Relaxed structures: C2HgN2

Shear strain was applied to C2HgN2 between [110] and [001]. The strain is the decrease of the right angle between them, in hundredths of a radian. Only the atoms relaxed in the strained cells.

C2HgN2 (I-42d), relaxed in rev-vdW-DF2 (VASP) (doubtful: it relaxed to a cell whose proportions differ from the given one's by over 8%):
{"group": "I-42d", "cell": {"a": 9.968, "c": 8.584}, "sites": [["C", "16e", 0.0465, 0.2137, 0.8438], ["Hg", "8d", 0.2213, 0.75, 0.125], ["N", "16e", 0.07, 0.713, 0.4182]]}

C2HgN2 (I-42d), +1.5% shear strain between [110] and [001], relaxed in HSE06+D3 (VASP):
{"group": "Cc", "cell": {"a": 8.999, "b": 13.625, "c": 8.108, "beta": 122.84}, "sites": [["C", "4a", 0.0344, 0.2435, 0.6525], ["C", "4a", 0.1757, 0.201, 0.2623], ["C", "4a", 0.3787, 0.4947, 0.8475], ["C", "4a", 0.4121, 0.0479, 0.7376], ["Hg", "4a", 0.0229, 0.1032, 0.0439], ["Hg", "4a", 0.4793, 0.1468, 0.9562], ["N", "4a", 0.0733, 0.1836, 0.7701], ["N", "4a", 0.2558, 0.2594, 0.382], ["N", "4a", 0.2975, 0.4357, 0.7297], ["N", "4a", 0.3704, 0.0114, 0.1183]]}

C2HgN2 (I-42d), +1.5% shear strain between [110] and [001], relaxed in rev-vdW-DF2 (VASP) (doubtful: it relaxed to a cell whose proportions differ from the given one's by over 8%):
{"group": "Cc", "cell": {"a": 8.577, "b": 14.115, "c": 8.203, "beta": 120.65}, "sites": [["C", "4a", 0.0517, 0.2545, 0.6658], ["C", "4a", 0.1539, 0.2071, 0.2417], ["C", "4a", 0.3834, 0.495, 0.3347], ["C", "4a", 0.411, 0.0425, 0.7579], ["Hg", "4a", 0.015, 0.11, 0.0303], ["Hg", "4a", 0.4851, 0.14, 0.9697], ["N", "4a", 0.0977, 0.1957, 0.7812], ["N", "4a", 0.2266, 0.2644, 0.3592], ["N", "4a", 0.3119, 0.4467, 0.7193], ["N", "4a", 0.3637, 0.0152, 0.1402]]}

C2HgN2 (I-42d), +1.5% shear strain between [110] and [001], relaxed in r2SCAN+D3(BJ) (VASP):
{"group": "Cc", "cell": {"a": 8.685, "b": 13.528, "c": 7.983, "beta": 122.09}, "sites": [["C", "4a", 0.0324, 0.2407, 0.6506], ["C", "4a", 0.1789, 0.1997, 0.2681], ["C", "4a", 0.3789, 0.4917, 0.8498], ["C", "4a", 0.4097, 0.0496, 0.7315], ["Hg", "4a", 0.0245, 0.1003, 0.0497], ["Hg", "4a", 0.4753, 0.1497, 0.9504], ["N", "4a", 0.0763, 0.1805, 0.7712], ["N", "4a", 0.2578, 0.2596, 0.3882], ["N", "4a", 0.3, 0.4321, 0.729], ["N", "4a", 0.3662, 0.011, 0.1115]]}

C2HgN2 (I-42d), +3% shear strain between [110] and [001], relaxed in HSE06+D3 (VASP):
{"group": "Cc", "cell": {"a": 9.0, "b": 13.625, "c": 8.051, "beta": 122.24}, "sites": [["C", "4a", 0.0363, 0.2432, 0.6532], ["C", "4a", 0.176, 0.2005, 0.2624], ["C", "4a", 0.377, 0.4955, 0.8473], ["C", "4a", 0.4113, 0.0477, 0.737], ["Hg", "4a", 0.0223, 0.1032, 0.044], ["Hg", "4a", 0.4793, 0.1468, 0.9562], ["N", "4a", 0.0763, 0.1831, 0.7708], ["N", "4a", 0.2573, 0.2585, 0.3821], ["N", "4a", 0.2953, 0.4368, 0.7294], ["N", "4a", 0.3689, 0.0117, 0.1175]]}

C2HgN2 (I-42d), +3% shear strain between [110] and [001], relaxed in rev-vdW-DF2 (VASP) (doubtful: it relaxed to a cell whose proportions differ from the given one's by over 8%):
{"group": "Cc", "cell": {"a": 8.578, "b": 14.115, "c": 8.148, "beta": 120.02}, "sites": [["C", "4a", 0.0532, 0.2541, 0.6658], ["C", "4a", 0.154, 0.207, 0.241], ["C", "4a", 0.3823, 0.4948, 0.3352], ["C", "4a", 0.4105, 0.0421, 0.758], ["Hg", "4a", 0.0147, 0.11, 0.0302], ["Hg", "4a", 0.4854, 0.14, 0.9698], ["N", "4a", 0.1001, 0.1952, 0.7812], ["N", "4a", 0.2277, 0.2641, 0.3583], ["N", "4a", 0.31, 0.447, 0.7199], ["N", "4a", 0.3621, 0.0158, 0.1405]]}

C2HgN2 (I-42d), +3% shear strain between [110] and [001], relaxed in r2SCAN+D3(BJ) (VASP):
{"group": "Cc", "cell": {"a": 8.685, "b": 13.528, "c": 7.928, "beta": 121.48}, "sites": [["C", "4a", 0.0336, 0.2399, 0.6503], ["C", "4a", 0.1791, 0.1994, 0.2672], ["C", "4a", 0.3776, 0.4917, 0.8508], ["C", "4a", 0.4097, 0.0493, 0.7317], ["Hg", "4a", 0.0245, 0.1001, 0.0498], ["Hg", "4a", 0.4758, 0.1499, 0.9505], ["N", "4a", 0.0781, 0.1792, 0.7705], ["N", "4a", 0.2589, 0.2591, 0.3871], ["N", "4a", 0.2976, 0.4323, 0.7304], ["N", "4a", 0.365, 0.0116, 0.1118]]}

C2HgN2 (I-42d), +4.5% shear strain between [110] and [001], relaxed in HSE06+D3 (VASP):
{"group": "Cc", "cell": {"a": 9.001, "b": 13.625, "c": 7.995, "beta": 121.63}, "sites": [["C", "4a", 0.0375, 0.2419, 0.6523], ["C", "4a", 0.1754, 0.2004, 0.2605], ["C", "4a", 0.3758, 0.4953, 0.848], ["C", "4a", 0.4118, 0.0468, 0.739], ["Hg", "4a", 0.0216, 0.1031, 0.0434], ["Hg", "4a", 0.4799, 0.147, 0.9569], ["N", "4a", 0.078, 0.1809, 0.7689], ["N", "4a", 0.2576, 0.2582, 0.3796], ["N", "4a", 0.2937, 0.4368, 0.7308], ["N", "4a", 0.3687, 0.0134, 0.1205]]}

C2HgN2 (I-42d), +4.5% shear strain between [110] and [001], relaxed in rev-vdW-DF2 (VASP) (doubtful: it relaxed to a cell whose proportions differ from the given one's by over 8%):
{"group": "Cc", "cell": {"a": 8.579, "b": 14.115, "c": 8.094, "beta": 119.39}, "sites": [["C", "4a", 0.0544, 0.2537, 0.6656], ["C", "4a", 0.1542, 0.2069, 0.2402], ["C", "4a", 0.3813, 0.4947, 0.3358], ["C", "4a", 0.4102, 0.0417, 0.7583], ["Hg", "4a", 0.0144, 0.11, 0.0302], ["Hg", "4a", 0.4857, 0.1401, 0.9699], ["N", "4a", 0.1021, 0.1945, 0.7807], ["N", "4a", 0.229, 0.2639, 0.3573], ["N", "4a", 0.308, 0.4472, 0.7209], ["N", "4a", 0.3607, 0.0164, 0.141]]}

C2HgN2 (I-42d), +4.5% shear strain between [110] and [001], relaxed in r2SCAN+D3(BJ) (VASP):
{"group": "Cc", "cell": {"a": 8.687, "b": 13.528, "c": 7.874, "beta": 120.86}, "sites": [["C", "4a", 0.0353, 0.2392, 0.6501], ["C", "4a", 0.1792, 0.199, 0.2669], ["C", "4a", 0.3759, 0.4926, 0.8503], ["C", "4a", 0.4095, 0.0484, 0.7325], ["Hg", "4a", 0.0238, 0.1003, 0.0494], ["Hg", "4a", 0.4763, 0.1499, 0.9508], ["N", "4a", 0.0808, 0.1781, 0.7699], ["N", "4a", 0.2605, 0.2582, 0.3869], ["N", "4a", 0.2951, 0.4336, 0.7298], ["N", "4a", 0.3637, 0.013, 0.1134]]}
